Trigonal Al2HfN2 from first principles

Al2HfN2 was derived from Sc2HfN2 (R-3m) by replacing Sc by Al.

r2SCAN+D3(BJ): meta-GGA DFT (our DFT code), gave the structure
HSE06+D3(BJ): hybrid DFT (our DFT code), relaxed for itself
rVV10: plane-wave DFT (our DFT code), relaxed for itself
RPA@r2SCAN: random-phase approximation (VASP), at the r2SCAN+D3(BJ) geometry

Computing times, on virtual CPUs of a shared AMD EPYC server
Method | k-points | One run
r2SCAN+D3(BJ) (our DFT code) | 12×12×12 | 44 s on 1 CPU
rVV10 (our DFT code) | 12×12×12 | 33 s on 1 CPU
M06-SX (VASP) | 7×7×7 | not given
HSE06+D3(BJ) (our DFT code) | 11×11×11 | 38 s on 6 CPUs
RPA@r2SCAN (VASP) | n/a | not given
One run is the wall time to compute the 5-atom cell from scratch, at fixed geometry with those k-points, plus any analysis of its bands, orbitals and charges, which differs between methods. The RPA's time for a cell covers about twenty starts of its program, on the primitive cell and several k-meshes, which count as one run.

The RPA's numerical error is about 5 meV per atom in a crystal with a clear gap and 15 in one without, or at times three times that, so it doesn't resolve smaller differences. HSE06+D3(BJ) (our DFT code): In tests on layered crystals, this functional made a layer's own lattice about 1% too small, and put the layers about 3% too close. HSE06+D3(BJ) tends to make a metal's bands too wide and its moments too large, so a GGA is often nearer to measurement. The density of states is a broadened average over interpolated bands, and can be 20% or more from the value at the Fermi level itself.

The crystal is trigonal (R-3m). Its primitive cell in fractional coordinates:
a, b, c = 2.966, 2.966, 7.563 Å; α, β, γ = 90°, 101.31°, 120°
N 0.8085 0.4042 0.2127
N 0.1915 0.5958 0.7873
Al 0.4364 0.2182 0.6545
Al 0.5636 0.7818 0.3455
Hf 0 0 0

At 0 K, r2SCAN+D3(BJ) finds no imaginary vibration at the zone centre.

Property | r2SCAN+D3(BJ) | HSE06+D3(BJ) | rVV10 | RPA@r2SCAN
Formation energy (eV/atom) | −1.109 | −1.080 | −0.951 | −1.006
Volume per atom (Å³) | 11.23 | 10.99 | 11.75 | n/a
Bulk modulus (GPa) | n/a | 203 | 172 | n/a
Density of states at E_F (states/eV per atom) | 0.29 | 0.27 | 0.31 | n/a
Shear modulus (GPa) | n/a | 124 | 113 | n/a
Highest phonon at Γ (cm⁻¹) | 524 | 553 | 476 | n/a

It has no band gap in r2SCAN+D3(BJ), and the states at the Fermi level are mainly Hf d and N p. It has none in HSE06+D3(BJ) either.